Relaxed structures: CoPt2Cu

In CoPt2Cu, every Pt atom was replaced by Ru or Ag. Each began in the structure of CoPt2Cu, and the atoms and the lattice relaxed within its symmetry.

CoPt2Cu (P4/mmm), spin-polarized, relaxed in PBEsol (VASP):
{"group": "P4/mmm", "cell": {"a": 2.699, "c": 7.189}, "sites": [["Co", "1a", 0, 0, 0], ["Cu", "1b", 0, 0, 0.5], ["Pt", "2h", 0.5, 0.5, 0.2446]]}

CoPt2Cu (P4/mmm), spin-polarized, relaxed in BEEF-vdW (VASP):
{"group": "P4/mmm", "cell": {"a": 2.757, "c": 7.33}, "sites": [["Co", "1a", 0, 0, 0], ["Cu", "1b", 0, 0, 0.5], ["Pt", "2h", 0.5, 0.5, 0.2439]]}

CoPt2Cu (P4/mmm), spin-polarized, relaxed in LDA (SIESTA):
{"group": "P4/mmm", "cell": {"a": 2.684, "c": 7.094}, "sites": [["Co", "1a", 0, 0, 0], ["Cu", "1b", 0, 0, 0.5], ["Pt", "2h", 0.5, 0.5, 0.2447]]}

CoRu2Cu (P4/mmm), spin-polarized, relaxed in r2SCAN (VASP):
{"group": "P4/mmm", "cell": {"a": 2.612, "c": 7.346}, "sites": [["Co", "1a", 0, 0, 0], ["Cu", "1b", 0, 0, 0.5], ["Ru", "2h", 0.5, 0.5, 0.2397]]}

CoRu2Cu (P4/mmm), spin-polarized, relaxed in PBEsol (VASP):
{"group": "P4/mmm", "cell": {"a": 2.574, "c": 7.331}, "sites": [["Co", "1a", 0, 0, 0], ["Cu", "1b", 0, 0, 0.5], ["Ru", "2h", 0.5, 0.5, 0.239]]}

CoRu2Cu (P4/mmm), spin-polarized, relaxed in LDA (SIESTA):
{"group": "P4/mmm", "cell": {"a": 2.563, "c": 7.237}, "sites": [["Co", "1a", 0, 0, 0], ["Cu", "1b", 0, 0, 0.5], ["Ru", "2h", 0.5, 0.5, 0.2392]]}

CoAg2Cu (P4/mmm), spin-polarized, unstable to distortion according to a learned potential, relaxed in r2SCAN (VASP):
{"group": "P4/mmm", "cell": {"a": 2.73, "c": 7.763}, "sites": [["Ag", "2h", 0.5, 0.5, 0.2535], ["Co", "1a", 0, 0, 0], ["Cu", "1b", 0, 0, 0.5]]}

CoAg2Cu (P4/mmm), spin-polarized, unstable to distortion according to a learned potential, relaxed in BEEF-vdW (VASP):
{"group": "P4/mmm", "cell": {"a": 2.772, "c": 7.931}, "sites": [["Ag", "2h", 0.5, 0.5, 0.2499], ["Co", "1a", 0, 0, 0], ["Cu", "1b", 0, 0, 0.5]]}

CoAg2Cu (P4/mmm), spin-polarized, unstable to distortion according to a learned potential, relaxed in LDA (SIESTA):
{"group": "P4/mmm", "cell": {"a": 2.666, "c": 7.509}, "sites": [["Ag", "2h", 0.5, 0.5, 0.2501], ["Co", "1a", 0, 0, 0], ["Cu", "1b", 0, 0, 0.5]]}

CoAg2Cu (P4/mmm), held on the lattice of CoPt2Cu, spin-polarized, relaxed in r2SCAN (VASP):
{"group": "P4/mmm", "cell": {"a": 2.721, "c": 7.251}, "sites": [["Ag", "2h", 0.5, 0.5, 0.2536], ["Co", "1a", 0, 0, 0], ["Cu", "1b", 0, 0, 0.5]]}

CoAg2Cu (P4/mmm), held on the lattice of CoPt2Cu, spin-polarized, relaxed in PBEsol (VASP):
{"group": "P4/mmm", "cell": {"a": 2.7, "c": 7.189}, "sites": [["Ag", "2h", 0.5, 0.5, 0.2504], ["Co", "1a", 0, 0, 0], ["Cu", "1b", 0, 0, 0.5]]}

CoAg2Cu (P4/mmm), held on the lattice of CoPt2Cu, spin-polarized, relaxed in LDA (SIESTA):
{"group": "P4/mmm", "cell": {"a": 2.684, "c": 7.094}, "sites": [["Ag", "2h", 0.5, 0.5, 0.2504], ["Co", "1a", 0, 0, 0], ["Cu", "1b", 0, 0, 0.5]]}
